Relaxed structures: Au3Al

In Au3Al, every Au atom was replaced by Ni, Cu or Zn. Each began in the structure of Au3Al, and the atoms and the lattice relaxed within its symmetry.

Au3Al (Immm), relaxed in PBEsol (our DFT code):
{"group": "Immm", "cell": {"a": 3.618, "b": 4.214, "c": 8.639}, "sites": [["Al", "2c", 0, 0, 0.5], ["Au", "2a", 0, 0, 0], ["Au", "4j", 0, 0.5, 0.2247]]}

Au3Al (Immm), relaxed in LDA (VASP):
{"group": "Immm", "cell": {"a": 3.594, "b": 4.185, "c": 8.592}, "sites": [["Al", "2c", 0, 0, 0.5], ["Au", "2a", 0, 0, 0], ["Au", "4j", 0, 0.5, 0.2243]]}

Au3Al (Immm), relaxed in r2SCAN+rVV10 (our DFT code):
{"group": "Immm", "cell": {"a": 3.589, "b": 4.248, "c": 8.705}, "sites": [["Al", "2c", 0, 0, 0.5], ["Au", "2a", 0, 0, 0], ["Au", "4j", 0, 0.5, 0.222]]}

Au3Al (Immm), relaxed in OFR2 (VASP):
{"group": "Immm", "cell": {"a": 3.59, "b": 4.224, "c": 8.739}, "sites": [["Al", "2c", 0, 0, 0.5], ["Au", "2a", 0, 0, 0], ["Au", "4j", 0, 0.5, 0.2209]]}

Au3Al (Immm), relaxed in HSE06 (our DFT code):
{"group": "Immm", "cell": {"a": 3.56, "b": 4.307, "c": 8.77}, "sites": [["Al", "2c", 0, 0, 0.5], ["Au", "2a", 0, 0, 0], ["Au", "4j", 0, 0.5, 0.222]]}

Au3Al (Immm), relaxed in HISS (our DFT code):
{"group": "Immm", "cell": {"a": 3.552, "b": 4.307, "c": 8.732}, "sites": [["Al", "2c", 0, 0, 0.5], ["Au", "2a", 0, 0, 0], ["Au", "4j", 0, 0.5, 0.223]]}

Ni3Al (I4/mmm), relaxed in PBEsol (our DFT code):
{"group": "I4/mmm", "cell": {"a": 3.601, "c": 6.756}, "sites": [["Al", "2b", 0, 0, 0.5], ["Ni", "2a", 0, 0, 0], ["Ni", "4d", 0, 0.5, 0.25]]}

Ni3Al (I4/mmm), relaxed in LDA (VASP):
{"group": "I4/mmm", "cell": {"a": 3.574, "c": 6.66}, "sites": [["Al", "2b", 0, 0, 0.5], ["Ni", "2a", 0, 0, 0], ["Ni", "4d", 0, 0.5, 0.25]]}

Cu3Al (I4/mmm), relaxed in PBEsol (our DFT code):
{"group": "I4/mmm", "cell": {"a": 3.609, "c": 7.341}, "sites": [["Al", "2b", 0, 0, 0.5], ["Cu", "2a", 0, 0, 0], ["Cu", "4d", 0, 0.5, 0.25]]}

Cu3Al (I4/mmm), relaxed in LDA (VASP):
{"group": "I4/mmm", "cell": {"a": 3.575, "c": 7.273}, "sites": [["Al", "2b", 0, 0, 0.5], ["Cu", "2a", 0, 0, 0], ["Cu", "4d", 0, 0.5, 0.25]]}

Cu3Al (started in I4/mmm), relaxed in HSE06 (our DFT code):
{"group": "Immm", "cell": {"a": 3.636, "b": 3.638, "c": 7.537}, "sites": [["Al", "2c", 0, 0, 0.5], ["Cu", "2a", 0, 0, 0], ["Cu", "4j", 0, 0.5, 0.25]]}

Zn3Al (I4/mmm), relaxed in r2SCAN+rVV10 (our DFT code):
{"group": "I4/mmm", "cell": {"a": 3.884, "c": 7.792}, "sites": [["Al", "2b", 0, 0, 0.5], ["Zn", "2a", 0, 0, 0], ["Zn", "4d", 0, 0.5, 0.25]]}

Zn3Al (started in I4/mmm), relaxed in OFR2 (VASP):
{"group": "Immm", "cell": {"a": 3.884, "b": 3.89, "c": 7.797}, "sites": [["Al", "2c", 0, 0, 0.5], ["Zn", "2a", 0, 0, 0], ["Zn", "4j", 0, 0.5, 0.25]]}

Cu3Al (Immm), held on the lattice of Au3Al, relaxed in PBEsol (our DFT code):
{"group": "Immm", "cell": {"a": 3.618, "b": 4.214, "c": 8.639}, "sites": [["Al", "2c", 0, 0, 0.5], ["Cu", "2a", 0, 0, 0], ["Cu", "4j", 0, 0.5, 0.2585]]}

Cu3Al (Immm), held on the lattice of Au3Al, relaxed in LDA (VASP):
{"group": "Immm", "cell": {"a": 3.594, "b": 4.185, "c": 8.591}, "sites": [["Al", "2c", 0, 0, 0.5], ["Cu", "2a", 0, 0, 0], ["Cu", "4j", 0, 0.5, 0.2653]]}

Cu3Al (Immm), held on the lattice of Au3Al, relaxed in r2SCAN+rVV10 (our DFT code):
{"group": "Immm", "cell": {"a": 3.589, "b": 4.248, "c": 8.703}, "sites": [["Al", "2c", 0, 0, 0.5], ["Cu", "2a", 0, 0, 0], ["Cu", "4j", 0, 0.5, 0.2571]]}

Cu3Al (Immm), held on the lattice of Au3Al, relaxed in OFR2 (VASP):
{"group": "Immm", "cell": {"a": 3.59, "b": 4.224, "c": 8.739}, "sites": [["Al", "2c", 0, 0, 0.5], ["Cu", "2a", 0, 0, 0], ["Cu", "4j", 0, 0.5, 0.2578]]}

Cu3Al (Immm), held on the lattice of Au3Al, relaxed in HSE06 (our DFT code):
{"group": "Immm", "cell": {"a": 3.561, "b": 4.306, "c": 8.767}, "sites": [["Al", "2c", 0, 0, 0.5], ["Cu", "2a", 0, 0, 0], ["Cu", "4j", 0, 0.5, 0.2518]]}

Cu3Al (Immm), held on the lattice of Au3Al, relaxed in HISS (our DFT code):
{"group": "Immm", "cell": {"a": 3.552, "b": 4.307, "c": 8.731}, "sites": [["Al", "2c", 0, 0, 0.5], ["Cu", "2a", 0, 0, 0], ["Cu", "4j", 0, 0.5, 0.2522]]}
